Relaxed structures: NbVO5

In NbVO5, every V atom was replaced by N, As or Sb. Each began in the structure of NbVO5, and the atoms and the lattice relaxed within its symmetry.

NbVO5 (P4/nmm), relaxed in r2SCAN (VASP):
{"group": "P4/nmm", "origin": 2, "cell": {"a": 6.772, "c": 4.088}, "sites": [["Nb", "2c", 0.25, 0.25, 0.696], ["O", "2c", 0.25, 0.25, 0.2626], ["O", "8i", 0.0412, 0.75, 0.2348], ["V", "2a", 0.25, 0.75, 0]]}

NbVO5 (P4/nmm), relaxed in MS1 (VASP):
{"group": "P4/nmm", "origin": 2, "cell": {"a": 6.781, "c": 4.19}, "sites": [["Nb", "2c", 0.25, 0.25, 0.6928], ["O", "2c", 0.25, 0.25, 0.2745], ["O", "8i", 0.0403, 0.75, 0.2301], ["V", "2a", 0.25, 0.75, 0]]}

NbNO5 (P4/nmm), unstable to distortion according to a learned potential, relaxed in r2SCAN (VASP):
{"group": "P4/nmm", "origin": 2, "cell": {"a": 6.158, "c": 3.955}, "sites": [["N", "2a", 0.25, 0.75, 0], ["Nb", "2c", 0.25, 0.25, 0.7772], ["O", "2c", 0.25, 0.25, 0.3171], ["O", "8i", 0.073, 0.75, 0.2048]]}

NbNO5 (P4/nmm), unstable to distortion according to a learned potential, relaxed in MS1 (VASP):
{"group": "P4/nmm", "origin": 2, "cell": {"a": 6.179, "c": 4.019}, "sites": [["N", "2a", 0.25, 0.75, 0], ["Nb", "2c", 0.25, 0.25, 0.7722], ["O", "2c", 0.25, 0.25, 0.3284], ["O", "8i", 0.0724, 0.75, 0.2039]]}

NbAsO5 (P4/nmm), relaxed in r2SCAN (VASP) (doubtful: two programs disagree under PBEsol):
{"group": "P4/nmm", "origin": 2, "cell": {"a": 6.698, "c": 4.068}, "sites": [["As", "2a", 0.25, 0.75, 0], ["Nb", "2c", 0.25, 0.25, 0.7101], ["O", "2c", 0.25, 0.25, 0.2732], ["O", "8i", 0.0444, 0.75, 0.2364]]}

NbAsO5 (P4/nmm), relaxed in MS1 (VASP):
{"group": "P4/nmm", "origin": 2, "cell": {"a": 6.717, "c": 4.149}, "sites": [["As", "2a", 0.25, 0.75, 0], ["Nb", "2c", 0.25, 0.25, 0.7078], ["O", "2c", 0.25, 0.25, 0.2841], ["O", "8i", 0.0436, 0.75, 0.2338]]}

NbSbO5 (P4/nmm), unstable to distortion according to a learned potential, relaxed in r2SCAN (VASP):
{"group": "P4/nmm", "origin": 2, "cell": {"a": 7.045, "c": 4.001}, "sites": [["Nb", "2c", 0.25, 0.25, 0.6946], ["O", "2c", 0.25, 0.25, 0.2453], ["O", "8i", 0.0306, 0.75, 0.2618], ["Sb", "2a", 0.25, 0.75, 0]]}

NbSbO5 (P4/nmm), unstable to distortion according to a learned potential, relaxed in MS1 (VASP):
{"group": "P4/nmm", "origin": 2, "cell": {"a": 7.06, "c": 4.071}, "sites": [["Nb", "2c", 0.25, 0.25, 0.6909], ["O", "2c", 0.25, 0.25, 0.2549], ["O", "8i", 0.0299, 0.75, 0.2585], ["Sb", "2a", 0.25, 0.75, 0]]}

NbSbO5 (P4/nmm), held on the lattice of NbVO5, relaxed in r2SCAN (VASP):
{"group": "P4/nmm", "origin": 2, "cell": {"a": 6.772, "c": 4.089}, "sites": [["Nb", "2c", 0.25, 0.25, 0.6587], ["O", "2c", 0.25, 0.25, 0.2203], ["O", "8i", 0.0346, 0.75, 0.2771], ["Sb", "2a", 0.25, 0.75, 0]]}

NbSbO5 (P4/nmm), held on the lattice of NbVO5, relaxed in PBEsol (VASP):
{"group": "P4/nmm", "origin": 2, "cell": {"a": 6.774, "c": 4.049}, "sites": [["Nb", "2c", 0.25, 0.25, 0.6591], ["O", "2c", 0.25, 0.25, 0.2134], ["O", "8i", 0.0341, 0.75, 0.2832], ["Sb", "2a", 0.25, 0.75, 0]]}

NbSbO5 (P4/nmm), held on the lattice of NbVO5, relaxed in MS1 (VASP):
{"group": "P4/nmm", "origin": 2, "cell": {"a": 6.781, "c": 4.19}, "sites": [["Nb", "2c", 0.25, 0.25, 0.6561], ["O", "2c", 0.25, 0.25, 0.233], ["O", "8i", 0.0341, 0.75, 0.2726], ["Sb", "2a", 0.25, 0.75, 0]]}
